Relaxed structures: Zr3Ti2Si3

In Zr3Ti2Si3, every Ti atom was replaced by Mo or Ta. Each began in the structure of Zr3Ti2Si3, and the atoms and the lattice relaxed within its symmetry.

Zr3Ti2Si3 (P63/mcm), relaxed in revTPSS (VASP):
{"group": "P6_3/mcm", "cell": {"a": 7.754, "c": 5.286}, "sites": [["Si", "6g", 0, 0.3993, 0.25], ["Ti", "4d", "1/3", "2/3", 0], ["Zr", "6g", 0, 0.2507, 0.75]]}

Zr3Ti2Si3 (P63/mcm), relaxed in RPBE (SIESTA):
{"group": "P6_3/mcm", "cell": {"a": 7.852, "c": 5.381}, "sites": [["Si", "6g", 0, 0.3969, 0.25], ["Ti", "4d", "1/3", "2/3", 0], ["Zr", "6g", 0, 0.2523, 0.75]]}

Zr3Mo2Si3 (P63/mcm), relaxed in PBEsol (GPAW):
{"group": "P6_3/mcm", "cell": {"a": 7.673, "c": 5.218}, "sites": [["Mo", "4d", "1/3", "2/3", 0], ["Si", "6g", 0, 0.3994, 0.25], ["Zr", "6g", 0, 0.2501, 0.75]]}

Zr3Mo2Si3 (P63/mcm), relaxed in PBE (VASP):
{"group": "P6_3/mcm", "cell": {"a": 7.743, "c": 5.272}, "sites": [["Mo", "4d", "1/3", "2/3", 0], ["Si", "6g", 0, 0.3986, 0.25], ["Zr", "6g", 0, 0.2511, 0.75]]}

Zr3Mo2Si3 (P63/mcm), relaxed in revTPSS (VASP):
{"group": "P6_3/mcm", "cell": {"a": 7.692, "c": 5.236}, "sites": [["Mo", "4d", "1/3", "2/3", 0], ["Si", "6g", 0, 0.3995, 0.25], ["Zr", "6g", 0, 0.2505, 0.75]]}

Zr3Mo2Si3 (P63/mcm), relaxed in RPBE (SIESTA):
{"group": "P6_3/mcm", "cell": {"a": 7.784, "c": 5.305}, "sites": [["Mo", "4d", "1/3", "2/3", 0], ["Si", "6g", 0, 0.3979, 0.25], ["Zr", "6g", 0, 0.2519, 0.75]]}

Zr3Ta2Si3 (P63/mcm), relaxed in PBEsol (GPAW):
{"group": "P6_3/mcm", "cell": {"a": 7.767, "c": 5.347}, "sites": [["Si", "6g", 0, 0.3958, 0.25], ["Ta", "4d", "1/3", "2/3", 0], ["Zr", "6g", 0, 0.2528, 0.75]]}

Zr3Ta2Si3 (P63/mcm), relaxed in PBE (VASP):
{"group": "P6_3/mcm", "cell": {"a": 7.837, "c": 5.398}, "sites": [["Si", "6g", 0, 0.3951, 0.25], ["Ta", "4d", "1/3", "2/3", 0], ["Zr", "6g", 0, 0.2536, 0.75]]}

Zr3Ta2Si3 (P63/mcm), relaxed in revTPSS (VASP):
{"group": "P6_3/mcm", "cell": {"a": 7.781, "c": 5.353}, "sites": [["Si", "6g", 0, 0.3965, 0.25], ["Ta", "4d", "1/3", "2/3", 0], ["Zr", "6g", 0, 0.2528, 0.75]]}

Zr3Ta2Si3 (P63/mcm), relaxed in RPBE (SIESTA):
{"group": "P6_3/mcm", "cell": {"a": 7.871, "c": 5.43}, "sites": [["Si", "6g", 0, 0.3951, 0.25], ["Ta", "4d", "1/3", "2/3", 0], ["Zr", "6g", 0, 0.2535, 0.75]]}

Zr3Mo2Si3 (P63/mcm), held on the lattice of Zr3Ti2Si3, relaxed in r2SCAN (VASP):
{"group": "P6_3/mcm", "cell": {"a": 7.795, "c": 5.325}, "sites": [["Mo", "4d", "1/3", "2/3", 0], ["Si", "6g", 0, 0.3972, 0.25], ["Zr", "6g", 0, 0.2534, 0.75]]}

Zr3Mo2Si3 (P63/mcm), held on the lattice of Zr3Ti2Si3, relaxed in PBEsol (GPAW):
{"group": "P6_3/mcm", "cell": {"a": 7.735, "c": 5.269}, "sites": [["Mo", "4d", "1/3", "2/3", 0], ["Si", "6g", 0, 0.3985, 0.25], ["Zr", "6g", 0, 0.2517, 0.75]]}

Zr3Mo2Si3 (P63/mcm), held on the lattice of Zr3Ti2Si3, relaxed in PBE (VASP):
{"group": "P6_3/mcm", "cell": {"a": 7.805, "c": 5.33}, "sites": [["Mo", "4d", "1/3", "2/3", 0], ["Si", "6g", 0, 0.3976, 0.25], ["Zr", "6g", 0, 0.2528, 0.75]]}

Zr3Mo2Si3 (P63/mcm), held on the lattice of Zr3Ti2Si3, relaxed in revTPSS (VASP):
{"group": "P6_3/mcm", "cell": {"a": 7.754, "c": 5.286}, "sites": [["Mo", "4d", "1/3", "2/3", 0], ["Si", "6g", 0, 0.3986, 0.25], ["Zr", "6g", 0, 0.2521, 0.75]]}

Zr3Mo2Si3 (P63/mcm), held on the lattice of Zr3Ti2Si3, relaxed in RPBE (SIESTA):
{"group": "P6_3/mcm", "cell": {"a": 7.852, "c": 5.381}, "sites": [["Mo", "4d", "1/3", "2/3", 0], ["Si", "6g", 0, 0.3965, 0.25], ["Zr", "6g", 0, 0.2541, 0.75]]}
